Relaxed structures: SrMnCoAs2

In SrMnCoAs2, one Mn atom in 5 was replaced by Fe or Ni. All runs used one cell of 25 atoms, in which the atoms and the lattice relaxed.

SrMnCoAs2 (I-4m2), spin-polarized, relaxed in PBEsol (VASP):
{"group": "I-4m2", "cell": {"a": 3.903, "c": 11.697}, "sites": [["As", "4e", 0, 0, 0.3564], ["Co", "2c", 0, 0.5, 0.25], ["Mn", "2d", 0, 0.5, 0.75], ["Sr", "2a", 0, 0, 0]]}

Fe substituting for Mn in SrMnCoAs2 (I-4m2), 1 in 5, spin-polarized, relaxed in PBEsol (VASP) (doubtful):
{"group": "I-4", "cell": {"a": 8.701, "c": 11.738}, "sites": [["As", "4e", 0, 0, 0.3569], ["As", "8g", 0.0997, 0.3009, 0.1448], ["As", "8g", 0.1004, 0.3004, 0.8571], ["Co", "2d", 0, 0.5, 0.75], ["Co", "8g", 0.1001, 0.8004, 0.25], ["Fe", "2c", 0, 0.5, 0.25], ["Mn", "8g", 0.0999, 0.8, 0.7506], ["Sr", "2a", 0, 0, 0], ["Sr", "8g", 0.0995, 0.3007, 0.4989]]}

Ni substituting for Mn in SrMnCoAs2 (I-4m2), 1 in 5, spin-polarized, relaxed in PBEsol (VASP):
{"group": "I-4", "cell": {"a": 8.674, "c": 11.823}, "sites": [["As", "4e", 0, 0, 0.3562], ["As", "8g", 0.1009, 0.2962, 0.1428], ["As", "8g", 0.1037, 0.3022, 0.8566], ["Co", "2d", 0, 0.5, 0.75], ["Co", "8g", 0.1003, 0.7974, 0.2504], ["Mn", "8g", 0.0978, 0.8008, 0.7532], ["Ni", "2c", 0, 0.5, 0.25], ["Sr", "2a", 0, 0, 0], ["Sr", "8g", 0.099, 0.3009, 0.498]]}
